Relaxed structures: La2HgPbSi2

In La2HgPbSi2, every Hg atom was replaced by Zn, Ag or In. Each began in the structure of La2HgPbSi2, and the atoms and the lattice relaxed within its symmetry.

La2ZnPbSi2 (Imm2), held on the lattice of La2HgPbSi2, relaxed in PBEsol (VASP):
{"group": "Imm2", "cell": {"a": 4.378, "b": 4.565, "c": 15.156}, "sites": [["La", "2a", 0, 0, 0.3784], ["La", "2b", 0, 0.5, 0.1199], ["Pb", "2b", 0, 0.5, 0.7073], ["Si", "2a", 0, 0, 0.8039], ["Si", "2b", 0, 0.5, 0.5298], ["Zn", "2a", 0, 0, 0.9608]]}
